Computed properties of Cr3MoFeCoB4 (Pm)

This crystal was derived from Mo4FeCoB4 (P4/m; itself made from Mo2FeB2 by substitution) by replacing 75% of the Mo by Cr in an ordered pattern.

Method
Structure relaxed by PBE in the program Quantum ESPRESSO. Relaxed separately: the machine-learned potential SevenNet-l3i5.

Computing times, on virtual CPUs of a shared server
Method | k-points | One run
PBE (Quantum ESPRESSO) | 5×5×9 | 7.4 min on 8 CPUs
SevenNet-l3i5 | n/a | 1.4 s on 1 CPU
One run is the wall time to compute the 10-atom cell from scratch, at fixed geometry with those k-points, plus any analysis of its bands, orbitals and charges, which differs between methods.

The density of states is a broadened average over interpolated bands, and can be 20% or more from the value at the Fermi level itself. The spins were started parallel, and another order may lie lower.

Properties
Property | PBE | SevenNet-l3i5
Formation energy (eV/atom) | −0.391 | −0.423
Spin moment per atom (μB) | 0.23 | n/a
Volume per atom (Å³) | 9.21 | 9.29
Bulk modulus (GPa) | n/a | 292
Density of states within 0.4 eV of E_F (states/eV per atom) | 0.84 | n/a

It has no band gap in PBE, and the states at the Fermi level are mainly Cr d and Co d.

Stability
At 0 K, SevenNet-l3i5 finds no imaginary vibration in a supercell of 80 atoms. Its PBE energy of mixing from Mo4FeCoB4 and Cr4FeCoB4 in the P4/m structure is +19 meV/atom.

Structure
{"space_group": "Pm (No. 6)", "abc_angstrom": [5.491, 3.047, 5.502], "angles": [90, 90.52, 90], "sites": [["B", "1a", 0.1304, 0, 0.6084], ["B", "1a", 0.8879, 0, 0.3748], ["B", "1a", 0.6051, 0, 0.8908], ["B", "1a", 0.3848, 0, 0.1224], ["Fe", "1a", 0.0029, 0, 0.0047], ["Co", "1a", 0.4932, 0, 0.4971], ["Cr", "1b", 0.673, 0.5, 0.1757], ["Cr", "1b", 0.3234, 0.5, 0.8301], ["Cr", "1b", 0.1757, 0.5, 0.3209], ["Mo", "1b", 0.8236, 0.5, 0.6749]]}